Relaxed structures: NiSi

The amount of Bi in NiSi was varied, by putting it in place of one Si atom in cells of 32, 16 and 8 atoms. In each cell the atoms and the lattice relaxed.

NiSi (P213), relaxed in revPBE (Quantum ESPRESSO):
{"group": "P2_13", "cell": {"a": 4.538}, "sites": [["Ni", "4a", 0.1486, 0.1486, 0.1486], ["Si", "4a", 0.1535, 0.3465, 0.6535]]}

Bi substituting for Si in NiSi (P213), 6.25% Bi, relaxed in PBEsol (VASP):
{"group": "R3", "cell": {"a": 12.307, "c": 8.696}, "sites": [["Bi", "3a", 0, 0, 0.594], ["Ni", "3a", 0, 0, 0.9338], ["Ni", "9b", 0.001, 0.6102, 0.3287], ["Ni", "9b", 0.0369, 0.2092, 0.7558], ["Ni", "9b", 0.1359, 0.0158, 0.3318], ["Ni", "9b", 0.1515, 0.4479, 0.7146], ["Ni", "9b", 0.1752, 0.3517, 0.2175], ["Si", "9b", 0.0024, 0.5036, 0.6061], ["Si", "9b", 0.0229, 0.8775, 0.1299], ["Si", "9b", 0.0323, 0.8025, 0.4172], ["Si", "9b", 0.038, 0.4204, 0.176], ["Si", "9b", 0.182, 0.7086, 0.4799]]}

Bi substituting for Si in NiSi (P213), 12.5% Bi, relaxed in PBEsol (VASP):
{"group": "R3", "cell": {"a": 6.383, "c": 16.736}, "sites": [["Bi", "3a", 0, 0, 0.4235], ["Ni", "3a", 0, 0, 0.0713], ["Ni", "3a", 0, 0, 0.5889], ["Ni", "9b", 0.0048, 0.2357, 0.8123], ["Ni", "9b", 0.0878, 0.3879, 0.9643], ["Si", "3a", 0, 0, 0.9239], ["Si", "9b", 0.0472, 0.781, 0.1963], ["Si", "9b", 0.0505, 0.7805, 0.6911]]}

Bi substituting for Si in NiSi (P213), 25% Bi, relaxed in PBEsol (VASP):
{"group": "R3", "cell": {"a": 6.234, "c": 9.589}, "sites": [["Bi", "3a", 0, 0, 0.6558], ["Ni", "3a", 0, 0, 0.3153], ["Ni", "9b", 0.0217, 0.7804, 0.8972], ["Si", "9b", 0.0577, 0.4654, 0.7791]]}

Bi substituting for Si in NiSi (P213), 25% Bi, relaxed in revPBE (Quantum ESPRESSO):
{"group": "R3", "cell": {"a": 6.376, "c": 9.726}, "sites": [["Bi", "3a", 0, 0, 0.6525], ["Ni", "3a", 0, 0, 0.3212], ["Ni", "9b", 0.0308, 0.785, 0.8962], ["Si", "9b", 0.063, 0.4703, 0.7792]]}
